Relaxed structures: WTiC2

One point defect at a time was put into WTiC2: Ti vacancy; W-on-Ti antisite; W vacancy. The perfect cell has 28 atoms. Its lattice was held, and the atoms relaxed.

A neutral Ti vacancy in WTiC2 (R-3m), 28-atom cell, relaxed in PBE (VASP):
{"group": "R-3", "cell": {"a": 8.121, "c": 15.124}, "sites": [["C", "6c", 0, 0, 0.2498], ["C", "18f", 0.047, 0.8095, 0.917], ["C", "18f", 0.0493, 0.8077, 0.4161], ["Ti", "18f", 0.0525, 0.8089, 0.1696], ["W", "3a", 0, 0, 0], ["W", "18f", 0.0567, 0.8257, 0.6612]]}

A neutral W-on-Ti antisite in WTiC2 (R-3m), 28-atom cell, relaxed in PBE (VASP):
{"group": "R3", "cell": {"a": 8.121, "c": 15.124}, "sites": [["C", "3a", 0, 0, 0.3223], ["C", "3a", 0, 0, 0.82], ["C", "9b", 0.0477, 0.8053, 0.9893], ["C", "9b", 0.0484, 0.8102, 0.4879], ["C", "9b", 0.1419, 0.4292, 0.3225], ["C", "9b", 0.1438, 0.4316, 0.8211], ["Ti", "9b", 0.0473, 0.8114, 0.7385], ["Ti", "9b", 0.1435, 0.4311, 0.0703], ["W", "3a", 0, 0, 0.0632], ["W", "3a", 0, 0, 0.5723], ["W", "9b", 0.0486, 0.8082, 0.2402], ["W", "9b", 0.1456, 0.4315, 0.5719]]}

A neutral W vacancy in WTiC2 (R-3m), 28-atom cell, relaxed in PBE (VASP):
{"group": "R-3", "cell": {"a": 8.121, "c": 15.124}, "sites": [["C", "6c", 0, 0, 0.2496], ["C", "18f", 0.047, 0.8089, 0.4169], ["C", "18f", 0.0498, 0.8063, 0.9172], ["Ti", "3b", 0, 0, 0.5], ["Ti", "18f", 0.0525, 0.8187, 0.1623], ["W", "18f", 0.0542, 0.8062, 0.6683]]}
